Tetragonal LiAgCl2 from first principles

LiAgCl2 was derived from LiCl (Fm-3m) by replacing 50% of the Li by Ag in an ordered pattern.

How was it computed?
GPAW relaxed the cell in PBEsol, with GPAW's PBE PAW data sets, plane waves to 500 eV, Gaussian smearing of 0.02 eV. That geometry also served for the hybrid HSE06@PBE (GPAW) and MS2 (GPAW). A copy was also relaxed with the machine-learned potential PET-OMAD-S.

Computing times, on virtual CPUs of a shared server
Method | k-points | One run
PBEsol (GPAW) | 8×8×6 | 29 s on 2 CPUs
MS2 (GPAW) | 8×8×6 | 65 s on 2 CPUs
HSE06@PBE (GPAW) | 4×4×3 | 34 s on 2 CPUs
PET-OMAD-S | n/a | under 1 s on 1 CPU
One run is the wall time to compute the 4-atom cell from scratch, at fixed geometry with those k-points, plus any analysis of its bands, orbitals and charges, which differs between methods.

The HSE06@PBE k-mesh misses a band edge, which was reached by a step of 0.08 eV along the PBEsol bands.

What does the calculation predict?
Property | Method and value
Band gap (eV) | PBEsol gives 1.15, HSE06@PBE gives 2.82, MS2 gives 1.66
Formation energy (eV/atom) | PBEsol gives −1.126, PET-OMAD-S gives −1.120
Volume per atom (Å³) | PBEsol gives 19.06, PET-OMAD-S gives 19.05
Bulk modulus (GPa) | PBEsol gives 48, PET-OMAD-S gives 46
Harmonic-mean electron mass (m_e) | PBEsol gives 0.293
Harmonic-mean hole mass (m_e) | PBEsol gives 0.63

In PBEsol the gap is indirect; the valence edge is mainly Ag d and Cl p; the conduction edge is mainly Ag s and Cl s.

What is known of its stability?
At 0 K, PBEsol finds no imaginary vibration at the zone centre.

Where are the atoms?
data_LiAgCl2
_symmetry_space_group_name_H-M 'P4/mmm'
_symmetry_Int_Tables_number 123
_cell_length_a 3.777
_cell_length_b 3.777
_cell_length_c 5.343
_cell_angle_alpha 90
_cell_angle_beta 90
_cell_angle_gamma 90
loop_
_atom_site_label
_atom_site_fract_x
_atom_site_fract_y
_atom_site_fract_z
Ag1 0 0 0
Li1 0.5 0.5 0.5
Cl1 0 0 0.5
Cl2 0.5 0.5 0

Li has 6 Cl at 2.67 Å; Ag has 6 Cl at 2.67 Å.